Relaxed structures: Al2Cu

In Al2Cu, every Cu atom was replaced by Co, Ni or Ir. Each began in the structure of Al2Cu, and the atoms and the lattice relaxed within its symmetry.

Al2Cu (I41/amd), unstable to distortion according to a learned potential, relaxed in SG4 (VASP):
{"group": "I4_1/amd", "origin": 2, "cell": {"a": 2.777, "c": 22.949}, "sites": [["Al", "8e", 0, 0.25, 0.3021], ["Cu", "4a", 0, 0.25, 0.875]]}

Al2Co (I41/amd), relaxed in r2SCAN (VASP):
{"group": "I4_1/amd", "origin": 2, "cell": {"a": 2.735, "c": 21.892}, "sites": [["Al", "8e", 0, 0.25, 0.8069], ["Co", "4b", 0, 0.25, 0.375]]}

Al2Co (I41/amd), relaxed in PBEsol (VASP):
{"group": "I4_1/amd", "origin": 2, "cell": {"a": 2.74, "c": 21.804}, "sites": [["Al", "8e", 0, 0.25, 0.8068], ["Co", "4b", 0, 0.25, 0.375]]}

Al2Co (I41/amd), relaxed in SG4 (VASP):
{"group": "I4_1/amd", "origin": 2, "cell": {"a": 2.736, "c": 21.858}, "sites": [["Al", "8e", 0, 0.25, 0.3065], ["Co", "4a", 0, 0.25, 0.875]]}

Al2Ni (I41/amd), relaxed in r2SCAN (VASP):
{"group": "I4_1/amd", "origin": 2, "cell": {"a": 2.757, "c": 21.937}, "sites": [["Al", "8e", 0, 0.25, 0.3053], ["Ni", "4a", 0, 0.25, 0.875]]}

Al2Ni (I41/amd), relaxed in PBEsol (VASP):
{"group": "I4_1/amd", "origin": 2, "cell": {"a": 2.757, "c": 21.946}, "sites": [["Al", "8e", 0, 0.25, 0.8052], ["Ni", "4b", 0, 0.25, 0.375]]}

Al2Ni (I41/amd), relaxed in SG4 (VASP):
{"group": "I4_1/amd", "origin": 2, "cell": {"a": 2.749, "c": 22.034}, "sites": [["Al", "8e", 0, 0.25, 0.8049], ["Ni", "4b", 0, 0.25, 0.375]]}

Al2Ir (I41/amd), unstable to distortion according to a learned potential, relaxed in PBEsol (VASP):
{"group": "I4_1/amd", "origin": 2, "cell": {"a": 2.868, "c": 22.52}, "sites": [["Al", "8e", 0, 0.25, 0.3039], ["Ir", "4a", 0, 0.25, 0.875]]}

Al2Ir (I41/amd), unstable to distortion according to a learned potential, relaxed in SG4 (VASP):
{"group": "I4_1/amd", "origin": 2, "cell": {"a": 2.861, "c": 22.553}, "sites": [["Al", "8e", 0, 0.25, 0.8037], ["Ir", "4b", 0, 0.25, 0.375]]}

Al2Ir (I41/amd), held on the lattice of Al2Cu, relaxed in r2SCAN (VASP):
{"group": "I4_1/amd", "origin": 2, "cell": {"a": 2.785, "c": 22.859}, "sites": [["Al", "8e", 0, 0.25, 0.3032], ["Ir", "4a", 0, 0.25, 0.875]]}

Al2Ir (I41/amd), held on the lattice of Al2Cu, relaxed in PBEsol (VASP):
{"group": "I4_1/amd", "origin": 2, "cell": {"a": 2.783, "c": 22.902}, "sites": [["Al", "8e", 0, 0.25, 0.303], ["Ir", "4a", 0, 0.25, 0.875]]}

Al2Ir (I41/amd), held on the lattice of Al2Cu, relaxed in SG4 (VASP):
{"group": "I4_1/amd", "origin": 2, "cell": {"a": 2.777, "c": 22.948}, "sites": [["Al", "8e", 0, 0.25, 0.8029], ["Ir", "4b", 0, 0.25, 0.375]]}
